VFe2S4 (Pm)

This crystal was built from V3S4 (P63/m) by replacing 66.7% of the V by Fe in an ordered pattern.

How was it computed?
VASP relaxed the cell in r2SCAN, with PBE PAW potentials (S, V_sv, Fe), a 500 eV cutoff, Gaussian smearing of 0.1 eV. A copy was also relaxed with PBEsol (VASP) and the machine-learned potential PET-OMat-S.

Computing times, on virtual CPUs of a shared Intel Xeon server
Method | k-points | One run
r2SCAN (VASP) | 4×4×10 | not given
r2SCAN (GPAW) | 4×4×10 | 10 min on 8 CPUs
PBEsol (VASP) | 4×4×10 | not given
SCAN+rVV10 (VASP) | 4×4×10 | not given
revTPSS (VASP) | 4×4×10 | not given
HSE12 (VASP) | 2×2×6 | not given
PET-OMat-S | n/a | under 1 s on 1 CPU
One run is the wall time to compute the 14-atom cell from scratch, at fixed geometry with those k-points, plus any analysis of its bands, orbitals and charges, which differs between methods.

The properties listed below are for a state with no moment on Fe. The formation energy's elemental references include the S8 molecule. The density of states is a broadened average over interpolated bands, and can be 20% or more from the value at the Fermi level itself.

Where are the atoms?
data_VFe2S4
_symmetry_space_group_name_H-M 'Pm'
_symmetry_Int_Tables_number 6
_cell_length_a 8.801
_cell_length_b 3.219
_cell_length_c 8.878
_cell_angle_alpha 90
_cell_angle_beta 118.27
_cell_angle_gamma 90
loop_
_atom_site_label
_atom_site_fract_x
_atom_site_fract_y
_atom_site_fract_z
S1 0.3268 0.5 0.6547
S2 0.6686 0 0.3255
S3 0.3693 0.5 0.3463
S4 0.6996 0 0.7197
S5 0.0123 0 0.2966
S6 0.9817 0.5 0.6251
S7 0.6544 0.5 0.0273
S8 0.2866 0 0.0052
Fe1 0.4776 0.5 0.1469
V1 0.4504 0 0.8822
Fe2 0.4224 0 0.5418
V2 0.6588 0.5 0.5184
Fe3 0.8703 0.5 0.3436
Fe4 0.1212 0 0.5668

What does the calculation predict?
Property | r2SCAN | PBEsol | PET-OMat-S
Formation energy (eV/atom) | −0.553 | −0.708 | −0.571
Volume per atom (Å³) | 15.82 | 15.01 | 16.05
Bulk modulus (GPa) | n/a | n/a | 50
Density of states within 0.4 eV of E_F (states/eV per atom) | 0.59 | 0.59 | n/a

It has no band gap in r2SCAN, and the states at the Fermi level are mainly Fe d and V d.

What is known of its stability?
At 0 K, PET-OMat-S finds no imaginary vibration in a supercell of 56 atoms.